Relaxed structures: Cu2InGa4

Biaxial strain was applied to Cu2InGa4 in the (100) plane. Positive strain is tensile. Indices refer to the conventional cell of the ordered crystal (C2/m). The atoms and the rest of the lattice relaxed, so that the only stress is the imposed one.

Cu2InGa4 (C2/m), relaxed in r2SCAN (VASP):
{"group": "C2/m", "cell": {"a": 8.223, "b": 5.103, "c": 6.132, "beta": 110.39}, "sites": [["Cu", "4i", 0.0622, 0.5, 0.2265], ["Ga", "8j", 0.1623, 0.2506, 0.6617], ["In", "2a", 0, 0, 0]]}

Cu2InGa4 (C2/m), relaxed in SOGGA (VASP):
{"group": "C2/m", "cell": {"a": 8.351, "b": 5.112, "c": 5.853, "beta": 111.52}, "sites": [["Cu", "4i", 0.0644, 0.5, 0.2326], ["Ga", "8j", 0.1643, 0.2507, 0.6703], ["In", "2a", 0, 0, 0]]}

Cu2InGa4 (C2/m), -3% biaxial strain in the (100) plane, relaxed in r2SCAN (VASP):
{"group": "C2/m", "cell": {"a": 8.498, "b": 4.953, "c": 5.941, "beta": 110.84}, "sites": [["Cu", "4i", 0.0691, 0.5, 0.2319], ["Ga", "8j", 0.1599, 0.2511, 0.665], ["In", "2a", 0, 0, 0]]}

Cu2InGa4 (C2/m), -3% biaxial strain in the (100) plane, relaxed in PBEsol (GPAW):
{"group": "C2/m", "cell": {"a": 8.623, "b": 5.016, "c": 5.728, "beta": 110.91}, "sites": [["Cu", "4i", 0.0699, 0.5, 0.2336], ["Ga", "8j", 0.1626, 0.2511, 0.6723], ["In", "2a", 0, 0, 0]]}

Cu2InGa4 (C2/m), -3% biaxial strain in the (100) plane, relaxed in SOGGA (VASP):
{"group": "C2/m", "cell": {"a": 8.593, "b": 4.959, "c": 5.674, "beta": 110.91}, "sites": [["Cu", "4i", 0.0701, 0.5, 0.2346], ["Ga", "8j", 0.1625, 0.251, 0.6715], ["In", "2a", 0, 0, 0]]}

Cu2InGa4 (C2/m), -1.5% biaxial strain in the (100) plane, relaxed in r2SCAN (VASP):
{"group": "C2/m", "cell": {"a": 8.354, "b": 5.03, "c": 6.035, "beta": 110.72}, "sites": [["Cu", "4i", 0.0655, 0.5, 0.2296], ["Ga", "8j", 0.1613, 0.2509, 0.6638], ["In", "2a", 0, 0, 0]]}

Cu2InGa4 (C2/m), -1.5% biaxial strain in the (100) plane, relaxed in PBEsol (GPAW):
{"group": "C2/m", "cell": {"a": 8.492, "b": 5.094, "c": 5.818, "beta": 111.07}, "sites": [["Cu", "4i", 0.0672, 0.5, 0.2325], ["Ga", "8j", 0.1635, 0.2511, 0.6721], ["In", "2a", 0, 0, 0]]}

Cu2InGa4 (C2/m), -1.5% biaxial strain in the (100) plane, relaxed in SOGGA (VASP):
{"group": "C2/m", "cell": {"a": 8.458, "b": 5.036, "c": 5.763, "beta": 111.11}, "sites": [["Cu", "4i", 0.0674, 0.5, 0.2336], ["Ga", "8j", 0.1633, 0.2509, 0.671], ["In", "2a", 0, 0, 0]]}

Cu2InGa4 (C2/m), +1.5% biaxial strain in the (100) plane, relaxed in r2SCAN (VASP):
{"group": "C2/m", "cell": {"a": 8.145, "b": 5.183, "c": 6.221, "beta": 110.87}, "sites": [["Cu", "4i", 0.0593, 0.5, 0.2259], ["Ga", "8j", 0.1634, 0.2503, 0.6606], ["In", "2a", 0, 0, 0]]}

Cu2InGa4 (C2/m), +1.5% biaxial strain in the (100) plane, relaxed in PBEsol (GPAW):
{"group": "C2/m", "cell": {"a": 8.249, "b": 5.249, "c": 5.995, "beta": 111.69}, "sites": [["Cu", "4i", 0.0598, 0.5, 0.2295], ["Ga", "8j", 0.1661, 0.2503, 0.6695], ["In", "2a", 0, 0, 0]]}

Cu2InGa4 (C2/m), +1.5% biaxial strain in the (100) plane, relaxed in SOGGA (VASP):
{"group": "C2/m", "cell": {"a": 8.212, "b": 5.189, "c": 5.939, "beta": 111.67}, "sites": [["Cu", "4i", 0.0598, 0.5, 0.2305], ["Ga", "8j", 0.1659, 0.2501, 0.6682], ["In", "2a", 0, 0, 0]]}

Cu2InGa4 (C2/m), +3% biaxial strain in the (100) plane, relaxed in r2SCAN (VASP):
{"group": "C2/m", "cell": {"a": 8.067, "b": 5.26, "c": 6.313, "beta": 111.5}, "sites": [["Cu", "4i", 0.0553, 0.5, 0.2241], ["Ga", "8j", 0.1648, 0.25, 0.6584], ["In", "2a", 0, 0, 0]]}

Cu2InGa4 (C2/m), +3% biaxial strain in the (100) plane, relaxed in PBEsol (GPAW):
{"group": "C2/m", "cell": {"a": 8.168, "b": 5.327, "c": 6.084, "beta": 112.46}, "sites": [["Cu", "4i", 0.055, 0.5, 0.228], ["Ga", "8j", 0.1679, 0.2497, 0.6678], ["In", "2a", 0, 0, 0]]}

Cu2InGa4 (C2/m), +3% biaxial strain in the (100) plane, relaxed in SOGGA (VASP):
{"group": "C2/m", "cell": {"a": 8.119, "b": 5.266, "c": 6.027, "beta": 112.27}, "sites": [["Cu", "4i", 0.0553, 0.5, 0.2287], ["Ga", "8j", 0.1674, 0.2495, 0.6661], ["In", "2a", 0, 0, 0]]}

Cu2InGa4 (C2/m), +3% biaxial strain in the (100) plane, other dimensions held, relaxed in r2SCAN (VASP):
{"group": "C2/m", "cell": {"a": 8.254, "b": 5.26, "c": 6.313, "beta": 111.01}, "sites": [["Cu", "4i", 0.0606, 0.5, 0.2289], ["Ga", "8j", 0.1632, 0.2507, 0.6597], ["In", "2a", 0, 0, 0]]}

Cu2InGa4 (C2/m), +3% biaxial strain in the (100) plane, other dimensions held, relaxed in PBEsol (GPAW):
{"group": "C2/m", "cell": {"a": 8.418, "b": 5.327, "c": 6.084, "beta": 112.06}, "sites": [["Cu", "4i", 0.061, 0.5, 0.2313], ["Ga", "8j", 0.1658, 0.2508, 0.6693], ["In", "2a", 0, 0, 0]]}

Cu2InGa4 (C2/m), +3% biaxial strain in the (100) plane, other dimensions held, relaxed in SOGGA (VASP):
{"group": "C2/m", "cell": {"a": 8.386, "b": 5.266, "c": 6.027, "beta": 112.09}, "sites": [["Cu", "4i", 0.0615, 0.5, 0.2325], ["Ga", "8j", 0.1654, 0.2506, 0.6681], ["In", "2a", 0, 0, 0]]}
